Relaxed structures: Cd2Hg3Te5

Biaxial strain was applied to Cd2Hg3Te5 in the (0001) plane. Positive strain is tensile. Indices refer to the conventional cell of the ordered crystal (R3m). On the cubic axes of the simpler crystal in which Cd and Hg aren't told apart, (0001) is of the type {111}. The atoms and the rest of the lattice relaxed, so that the only stress is the imposed one.

Cd2Hg3Te5 (R3m), relaxed in N12 (VASP):
{"group": "R3m", "cell": {"a": 4.634, "c": 56.635}, "sites": [["Cd", "3a", 0, 0, 0.7999], ["Cd", "3a", 0, 0, 0], ["Hg", "3a", 0, 0, 0.1998], ["Hg", "3a", 0, 0, 0.4001], ["Hg", "3a", 0, 0, 0.6001], ["Te", "3a", 0, 0, 0.0499], ["Te", "3a", 0, 0, 0.2499], ["Te", "3a", 0, 0, 0.4502], ["Te", "3a", 0, 0, 0.6503], ["Te", "3a", 0, 0, 0.8498]]}

Cd2Hg3Te5 (R3m), relaxed in r2SCAN+D3(BJ)-ATM+SOC (our DFT code):
{"group": "R3m", "cell": {"a": 4.615, "c": 56.394}, "sites": [["Cd", "3a", 0, 0, 0.7999], ["Cd", "3a", 0, 0, 0.9999], ["Hg", "3a", 0, 0, 0.2], ["Hg", "3a", 0, 0, 0.4], ["Hg", "3a", 0, 0, 0.5999], ["Te", "3a", 0, 0, 0.0501], ["Te", "3a", 0, 0, 0.25], ["Te", "3a", 0, 0, 0.4501], ["Te", "3a", 0, 0, 0.6501], ["Te", "3a", 0, 0, 0.8501]]}

Cd2Hg3Te5 (R3m), relaxed in optB88-vdW (SIESTA):
{"group": "R3m", "cell": {"a": 4.719, "c": 57.519}, "sites": [["Cd", "3a", 0, 0, 0], ["Cd", "3a", 0, 0, 0.2002], ["Hg", "3a", 0, 0, 0.3998], ["Hg", "3a", 0, 0, 0.6001], ["Hg", "3a", 0, 0, 0.8004], ["Te", "3a", 0, 0, 0.1502], ["Te", "3a", 0, 0, 0.3495], ["Te", "3a", 0, 0, 0.5497], ["Te", "3a", 0, 0, 0.7501], ["Te", "3a", 0, 0, 0.95]]}

Cd2Hg3Te5 (R3m), -1% biaxial strain in the (0001) plane, relaxed in r2SCAN (our DFT code):
{"group": "R3m", "cell": {"a": 4.601, "c": 57.252}, "sites": [["Cd", "3a", 0, 0, 0.1999], ["Cd", "3a", 0, 0, 0.9999], ["Hg", "3a", 0, 0, 0.3998], ["Hg", "3a", 0, 0, 0.5997], ["Hg", "3a", 0, 0, 0.7998], ["Te", "3a", 0, 0, 0.1503], ["Te", "3a", 0, 0, 0.35], ["Te", "3a", 0, 0, 0.5501], ["Te", "3a", 0, 0, 0.7502], ["Te", "3a", 0, 0, 0.9503]]}

Cd2Hg3Te5 (R3m), -1% biaxial strain in the (0001) plane, relaxed in PBEsol (our DFT code):
{"group": "R3m", "cell": {"a": 4.556, "c": 56.682}, "sites": [["Cd", "3a", 0, 0, 0.0002], ["Cd", "3a", 0, 0, 0.8001], ["Hg", "3a", 0, 0, 0.2002], ["Hg", "3a", 0, 0, 0.4003], ["Hg", "3a", 0, 0, 0.6003], ["Te", "3a", 0, 0, 0.0497], ["Te", "3a", 0, 0, 0.2497], ["Te", "3a", 0, 0, 0.4499], ["Te", "3a", 0, 0, 0.65], ["Te", "3a", 0, 0, 0.8497]]}

Cd2Hg3Te5 (R3m), -1% biaxial strain in the (0001) plane, relaxed in N12 (VASP):
{"group": "R3m", "cell": {"a": 4.587, "c": 57.058}, "sites": [["Cd", "3a", 0, 0, 0.1999], ["Cd", "3a", 0, 0, 0.9998], ["Hg", "3a", 0, 0, 0.3997], ["Hg", "3a", 0, 0, 0.5997], ["Hg", "3a", 0, 0, 0.7999], ["Te", "3a", 0, 0, 0.1504], ["Te", "3a", 0, 0, 0.3499], ["Te", "3a", 0, 0, 0.55], ["Te", "3a", 0, 0, 0.7503], ["Te", "3a", 0, 0, 0.9503]]}

Cd2Hg3Te5 (R3m), -1% biaxial strain in the (0001) plane, relaxed in HISS (our DFT code):
{"group": "R3m", "cell": {"a": 4.566, "c": 56.866}, "sites": [["Cd", "3a", 0, 0, 0.0001], ["Cd", "3a", 0, 0, 0.8002], ["Hg", "3a", 0, 0, 0.2003], ["Hg", "3a", 0, 0, 0.4003], ["Hg", "3a", 0, 0, 0.6001], ["Te", "3a", 0, 0, 0.0498], ["Te", "3a", 0, 0, 0.2498], ["Te", "3a", 0, 0, 0.4498], ["Te", "3a", 0, 0, 0.6497], ["Te", "3a", 0, 0, 0.8499]]}

Cd2Hg3Te5 (R3m), -1% biaxial strain in the (0001) plane, relaxed in optB88-vdW (SIESTA):
{"group": "R3m", "cell": {"a": 4.672, "c": 58.091}, "sites": [["Cd", "3a", 0, 0, 0.1999], ["Cd", "3a", 0, 0, 0.9998], ["Hg", "3a", 0, 0, 0.3995], ["Hg", "3a", 0, 0, 0.5998], ["Hg", "3a", 0, 0, 0.8], ["Te", "3a", 0, 0, 0.1505], ["Te", "3a", 0, 0, 0.3499], ["Te", "3a", 0, 0, 0.5501], ["Te", "3a", 0, 0, 0.7503], ["Te", "3a", 0, 0, 0.9503]]}

Cd2Hg3Te5 (R3m), -2% biaxial strain in the (0001) plane, relaxed in r2SCAN (our DFT code):
{"group": "R3m", "cell": {"a": 4.554, "c": 57.723}, "sites": [["Cd", "3a", 0, 0, 0.0004], ["Cd", "3a", 0, 0, 0.8003], ["Hg", "3a", 0, 0, 0.2005], ["Hg", "3a", 0, 0, 0.4006], ["Hg", "3a", 0, 0, 0.6005], ["Te", "3a", 0, 0, 0.0495], ["Te", "3a", 0, 0, 0.2495], ["Te", "3a", 0, 0, 0.4496], ["Te", "3a", 0, 0, 0.6497], ["Te", "3a", 0, 0, 0.8494]]}

Cd2Hg3Te5 (R3m), -2% biaxial strain in the (0001) plane, relaxed in PBEsol (our DFT code):
{"group": "R3m", "cell": {"a": 4.51, "c": 57.158}, "sites": [["Cd", "3a", 0, 0, 0.1997], ["Cd", "3a", 0, 0, 0.9996], ["Hg", "3a", 0, 0, 0.3995], ["Hg", "3a", 0, 0, 0.5995], ["Hg", "3a", 0, 0, 0.7995], ["Te", "3a", 0, 0, 0.1506], ["Te", "3a", 0, 0, 0.3503], ["Te", "3a", 0, 0, 0.5504], ["Te", "3a", 0, 0, 0.7505], ["Te", "3a", 0, 0, 0.9505]]}

Cd2Hg3Te5 (R3m), -2% biaxial strain in the (0001) plane, relaxed in N12 (VASP):
{"group": "R3m", "cell": {"a": 4.541, "c": 57.492}, "sites": [["Cd", "3a", 0, 0, 0.1997], ["Cd", "3a", 0, 0, 0.9996], ["Hg", "3a", 0, 0, 0.3994], ["Hg", "3a", 0, 0, 0.5995], ["Hg", "3a", 0, 0, 0.7996], ["Te", "3a", 0, 0, 0.1507], ["Te", "3a", 0, 0, 0.3502], ["Te", "3a", 0, 0, 0.5503], ["Te", "3a", 0, 0, 0.7505], ["Te", "3a", 0, 0, 0.9505]]}

Cd2Hg3Te5 (R3m), -2% biaxial strain in the (0001) plane, relaxed in HISS (our DFT code):
{"group": "R3m", "cell": {"a": 4.52, "c": 57.312}, "sites": [["Cd", "3a", 0, 0, 0.1996], ["Cd", "3a", 0, 0, 0.9996], ["Hg", "3a", 0, 0, 0.3996], ["Hg", "3a", 0, 0, 0.5995], ["Hg", "3a", 0, 0, 0.7994], ["Te", "3a", 0, 0, 0.1504], ["Te", "3a", 0, 0, 0.3505], ["Te", "3a", 0, 0, 0.5505], ["Te", "3a", 0, 0, 0.7505], ["Te", "3a", 0, 0, 0.9504]]}

Cd2Hg3Te5 (R3m), -2% biaxial strain in the (0001) plane, relaxed in optB88-vdW (SIESTA):
{"group": "R3m", "cell": {"a": 4.625, "c": 58.668}, "sites": [["Cd", "3a", 0, 0, 0.1997], ["Cd", "3a", 0, 0, 0.9995], ["Hg", "3a", 0, 0, 0.3992], ["Hg", "3a", 0, 0, 0.5995], ["Hg", "3a", 0, 0, 0.7997], ["Te", "3a", 0, 0, 0.1508], ["Te", "3a", 0, 0, 0.3502], ["Te", "3a", 0, 0, 0.5504], ["Te", "3a", 0, 0, 0.7506], ["Te", "3a", 0, 0, 0.9506]]}

Cd2Hg3Te5 (R3m), -3% biaxial strain in the (0001) plane, relaxed in r2SCAN (our DFT code):
{"group": "R3m", "cell": {"a": 4.508, "c": 58.205}, "sites": [["Cd", "3a", 0, 0, 0.1994], ["Cd", "3a", 0, 0, 0.9994], ["Hg", "3a", 0, 0, 0.3992], ["Hg", "3a", 0, 0, 0.5992], ["Hg", "3a", 0, 0, 0.7991], ["Te", "3a", 0, 0, 0.1509], ["Te", "3a", 0, 0, 0.3506], ["Te", "3a", 0, 0, 0.5507], ["Te", "3a", 0, 0, 0.7508], ["Te", "3a", 0, 0, 0.9508]]}

Cd2Hg3Te5 (R3m), -3% biaxial strain in the (0001) plane, relaxed in PBEsol (our DFT code):
{"group": "R3m", "cell": {"a": 4.464, "c": 57.665}, "sites": [["Cd", "3a", 0, 0, 0.1994], ["Cd", "3a", 0, 0, 0.9993], ["Hg", "3a", 0, 0, 0.3991], ["Hg", "3a", 0, 0, 0.5992], ["Hg", "3a", 0, 0, 0.7992], ["Te", "3a", 0, 0, 0.1509], ["Te", "3a", 0, 0, 0.3506], ["Te", "3a", 0, 0, 0.5507], ["Te", "3a", 0, 0, 0.7508], ["Te", "3a", 0, 0, 0.9508]]}

Cd2Hg3Te5 (R3m), -3% biaxial strain in the (0001) plane, relaxed in N12 (VASP):
{"group": "R3m", "cell": {"a": 4.495, "c": 57.95}, "sites": [["Cd", "3a", 0, 0, 0.0007], ["Cd", "3a", 0, 0, 0.8003], ["Hg", "3a", 0, 0, 0.2006], ["Hg", "3a", 0, 0, 0.4008], ["Hg", "3a", 0, 0, 0.601], ["Te", "3a", 0, 0, 0.0493], ["Te", "3a", 0, 0, 0.2493], ["Te", "3a", 0, 0, 0.4494], ["Te", "3a", 0, 0, 0.6497], ["Te", "3a", 0, 0, 0.849]]}

Cd2Hg3Te5 (R3m), -3% biaxial strain in the (0001) plane, relaxed in r2SCAN+D3(BJ)-ATM+SOC (our DFT code):
{"group": "R3m", "cell": {"a": 4.477, "c": 57.862}, "sites": [["Cd", "3a", 0, 0, 0.1993], ["Cd", "3a", 0, 0, 0.9993], ["Hg", "3a", 0, 0, 0.3993], ["Hg", "3a", 0, 0, 0.5991], ["Hg", "3a", 0, 0, 0.799], ["Te", "3a", 0, 0, 0.1507], ["Te", "3a", 0, 0, 0.3508], ["Te", "3a", 0, 0, 0.5508], ["Te", "3a", 0, 0, 0.7508], ["Te", "3a", 0, 0, 0.9508]]}

Cd2Hg3Te5 (R3m), -3% biaxial strain in the (0001) plane, relaxed in HISS (our DFT code):
{"group": "R3m", "cell": {"a": 4.473, "c": 57.771}, "sites": [["Cd", "3a", 0, 0, 0.1994], ["Cd", "3a", 0, 0, 0.9994], ["Hg", "3a", 0, 0, 0.3993], ["Hg", "3a", 0, 0, 0.5992], ["Hg", "3a", 0, 0, 0.7991], ["Te", "3a", 0, 0, 0.1506], ["Te", "3a", 0, 0, 0.3508], ["Te", "3a", 0, 0, 0.5508], ["Te", "3a", 0, 0, 0.7507], ["Te", "3a", 0, 0, 0.9507]]}

Cd2Hg3Te5 (R3m), -3% biaxial strain in the (0001) plane, relaxed in optB88-vdW (SIESTA):
{"group": "R3m", "cell": {"a": 4.577, "c": 59.259}, "sites": [["Cd", "3a", 0, 0, 0.0008], ["Cd", "3a", 0, 0, 0.8005], ["Hg", "3a", 0, 0, 0.2006], ["Hg", "3a", 0, 0, 0.4009], ["Hg", "3a", 0, 0, 0.6011], ["Te", "3a", 0, 0, 0.0491], ["Te", "3a", 0, 0, 0.2491], ["Te", "3a", 0, 0, 0.4494], ["Te", "3a", 0, 0, 0.6496], ["Te", "3a", 0, 0, 0.8489]]}

Cd2Hg3Te5 (R3m), -3% biaxial strain in the (0001) plane, other dimensions held, relaxed in r2SCAN (our DFT code):
{"group": "R3m", "cell": {"a": 4.508, "c": 56.791}, "sites": [["Cd", "3a", 0, 0, 0.1997], ["Cd", "3a", 0, 0, 0.9997], ["Hg", "3a", 0, 0, 0.3995], ["Hg", "3a", 0, 0, 0.5995], ["Hg", "3a", 0, 0, 0.7995], ["Te", "3a", 0, 0, 0.1506], ["Te", "3a", 0, 0, 0.3503], ["Te", "3a", 0, 0, 0.5503], ["Te", "3a", 0, 0, 0.7504], ["Te", "3a", 0, 0, 0.9505]]}

Cd2Hg3Te5 (R3m), -3% biaxial strain in the (0001) plane, other dimensions held, relaxed in PBEsol (our DFT code):
{"group": "R3m", "cell": {"a": 4.464, "c": 56.217}, "sites": [["Cd", "3a", 0, 0, 0.1997], ["Cd", "3a", 0, 0, 0.9996], ["Hg", "3a", 0, 0, 0.3995], ["Hg", "3a", 0, 0, 0.5995], ["Hg", "3a", 0, 0, 0.7996], ["Te", "3a", 0, 0, 0.1506], ["Te", "3a", 0, 0, 0.3502], ["Te", "3a", 0, 0, 0.5503], ["Te", "3a", 0, 0, 0.7505], ["Te", "3a", 0, 0, 0.9505]]}

Cd2Hg3Te5 (R3m), -3% biaxial strain in the (0001) plane, other dimensions held, relaxed in N12 (VASP):
{"group": "R3m", "cell": {"a": 4.495, "c": 56.637}, "sites": [["Cd", "3a", 0, 0, 0.0003], ["Cd", "3a", 0, 0, 0.8002], ["Hg", "3a", 0, 0, 0.2004], ["Hg", "3a", 0, 0, 0.4005], ["Hg", "3a", 0, 0, 0.6006], ["Te", "3a", 0, 0, 0.0494], ["Te", "3a", 0, 0, 0.2495], ["Te", "3a", 0, 0, 0.4498], ["Te", "3a", 0, 0, 0.6499], ["Te", "3a", 0, 0, 0.8493]]}

Cd2Hg3Te5 (R3m), -3% biaxial strain in the (0001) plane, other dimensions held, relaxed in HISS (our DFT code):
{"group": "R3m", "cell": {"a": 4.473, "c": 56.43}, "sites": [["Cd", "3a", 0, 0, 0.1996], ["Cd", "3a", 0, 0, 0.9997], ["Hg", "3a", 0, 0, 0.3996], ["Hg", "3a", 0, 0, 0.5995], ["Hg", "3a", 0, 0, 0.7995], ["Te", "3a", 0, 0, 0.1504], ["Te", "3a", 0, 0, 0.3505], ["Te", "3a", 0, 0, 0.5504], ["Te", "3a", 0, 0, 0.7504], ["Te", "3a", 0, 0, 0.9504]]}

Cd2Hg3Te5 (R3m), -3% biaxial strain in the (0001) plane, other dimensions held, relaxed in optB88-vdW (SIESTA):
{"group": "R3m", "cell": {"a": 4.577, "c": 57.523}, "sites": [["Cd", "3a", 0, 0, 0.0004], ["Cd", "3a", 0, 0, 0.8001], ["Hg", "3a", 0, 0, 0.2001], ["Hg", "3a", 0, 0, 0.4004], ["Hg", "3a", 0, 0, 0.6008], ["Te", "3a", 0, 0, 0.0495], ["Te", "3a", 0, 0, 0.2495], ["Te", "3a", 0, 0, 0.4498], ["Te", "3a", 0, 0, 0.6501], ["Te", "3a", 0, 0, 0.8492]]}
